Crystal record: HfTiMo2N4 (C2/m)

The starting structure is that of MoN (P6_3/mmc), with 1/4 of the Mo replaced by Ti and 1/4 of the Mo replaced by Hf in one ordered arrangement.

Our DFT code relaxed the cell in r2SCAN, with our DFT code's soft PAW datasets, plane waves to 500 eV, Gaussian smearing of 0.1 eV. That geometry also served for the hybrid HSE06 (our DFT code). A copy was also relaxed with PBEsol (our DFT code).

Computing times, on virtual CPUs of a shared Intel Xeon server
Method | k-points | One run
r2SCAN (our DFT code) | 14×9×14 | 2.9 min on 2 CPUs
r2SCAN (VASP) | 14×9×14 | not given
PBEsol (our DFT code) | 14×9×14 | 84 s on 4 CPUs
OFR2 (VASP) | 14×9×14 | not given
r2SCAN+rVV10 (our DFT code) | 14×9×14 | 93 s on 2 CPUs
HSE06 (our DFT code) | 13×9×13 | 1.9 min on 16 CPUs
HISS (our DFT code) | 13×9×13 | 1.7 min on 16 CPUs
PBEsol+DMFT (w2dynamics) | 12×8×12 | not given
One run is the wall time to compute the 8-atom cell from scratch, at fixed geometry with those k-points, plus any analysis of its bands, orbitals and charges, which differs between methods. DMFT's k-points and times are for primitive cells, which can have fewer atoms, and one run covers its bands and all the iterations of its loop.

HSE06 tends to make a metal's bands too wide and its moments too large, so a GGA is often nearer to measurement. The density of states is a broadened average over interpolated bands, and can be 20% or more from the value at the Fermi level itself.

The crystal is monoclinic (C2/m). Its primitive cell in JSON:
{"lattice_angstrom": [[0.0, 2.9368, 0.0], [2.0146, 0.0, -4.6436], [-6.1512, -1.4684, 0.0711]], "species": ["N", "N", "N", "N", "Ti", "Mo", "Mo", "Hf"], "fractional": [[0.3804, 0.0366, 0.7607], [0.6196, 0.9634, 0.2393], [0.8699, 0.5373, 0.7397], [0.1301, 0.4627, 0.2603], [0.0, 0.0, 0.0], [0.7518, 0.7781, 0.5036], [0.2482, 0.2219, 0.4964], [0.5, 0.5, 0.0]]}

At 0 K, PBEsol finds no imaginary vibration at the zone centre.

Property | Method and value
Formation energy (eV/atom) | r2SCAN gives −1.029, PBEsol gives −1.074
Volume per atom (Å³) | r2SCAN gives 10.43, PBEsol gives 10.17
Bulk modulus (GPa) | PBEsol gives 314
Density of states at E_F (states/eV per atom) | r2SCAN gives 0.41, HSE06 gives 0.31, PBEsol gives 0.34
Shear modulus (GPa) | PBEsol gives 198
Debye temperature from elasticity (K) | PBEsol gives 689

It has no band gap in r2SCAN, and the states at the Fermi level are mainly Mo d and Ti d. It has none in HSE06 or HISS either. Dynamical mean-field theory (PBEsol+DMFT in w2dynamics; U = 3.7 eV and J = 0.53 eV on Mo d; U = 4.6 eV and J = 0.57 eV on Ti d; a static U of 6 eV on N p) describes the paramagnet at 600 K. Such results depend on U and J, and some true Mott insulators stay metals. The paramagnet is a Fermi liquid. It has a mass enhancement of 1.2 and no large unscreened d moment.